Mg2BiSbN4 (I-4m2)

This crystal was built from Mg2BiNbN4 (I-4m2; itself made from MgZrN2 by substitution) by replacing Nb by Sb.

Method
We optimised the atoms and lattice with plane-wave PBEsol in VASP, keeping the symmetry. For comparison we relaxed it with the machine-learned potential PET-OMat-S.

Computing times, on virtual CPUs of a shared server
Method | k-points | One run
PBEsol (VASP) | 9×9×9 | 2.1 min on 1 CPU
SCAN (VASP) | 9×9×9 | 4.8 min on 1 CPU
PET-OMat-S | n/a | under 1 s on 1 CPU
One run is the wall time to compute the 8-atom cell from scratch, at fixed geometry with those k-points, plus any analysis of its bands, orbitals and charges, which differs between methods.

The density of states is a broadened average over interpolated bands, and can be 20% or more from the value at the Fermi level itself.

Properties
Method | Formation energy (eV/atom) | Volume per atom (Å³) | Density of states at E_F (states/eV per atom)
PBEsol | −0.051 | 12.37 | 0.18
PET-OMat-S | 0.055 | 12.74 | n/a

It has no band gap in PBEsol.

Stability
At 0 K, PET-OMat-S finds it unstable against strain.

Structure
The crystal is tetragonal (I-4m2). Its primitive cell in JSON:
{"lattice_angstrom": [[-2.2943, 2.2943, 4.7005], [2.2943, -2.2943, 4.7005], [2.2943, 2.2943, -4.7005]], "species": ["N", "N", "N", "N", "Mg", "Mg", "Sb", "Bi"], "fractional": [[0.4915, 0.9915, 0.5], [0.2446, 0.2446, 0.0], [0.0085, 0.5085, 0.5], [0.7554, 0.7554, 0.0], [0.5, 0.5, 0.0], [0.25, 0.75, 0.5], [0.0, 0.0, 0.0], [0.75, 0.25, 0.5]]}